Relaxed structures: CoPdNi5

In CoPdNi5, every Co atom was replaced by Mn, Ir or Pt. Each began in the structure of CoPdNi5, and the atoms and the lattice relaxed within its symmetry.

PtPdNi5 (Imm2), held on the lattice of CoPdNi5, spin-polarized, relaxed in PBEsol (VASP):
{"group": "Imm2", "cell": {"a": 2.521, "b": 3.483, "c": 17.634}, "sites": [["Ni", "2a", 0, 0, 0.1323], ["Ni", "2a", 0, 0, 0.4343], ["Ni", "2a", 0, 0, 0.5654], ["Ni", "2a", 0, 0, 0.868], ["Ni", "2a", 0, 0, 0.9997], ["Pd", "2a", 0, 0, 0.2939], ["Pt", "2a", 0, 0, 0.7065]]}
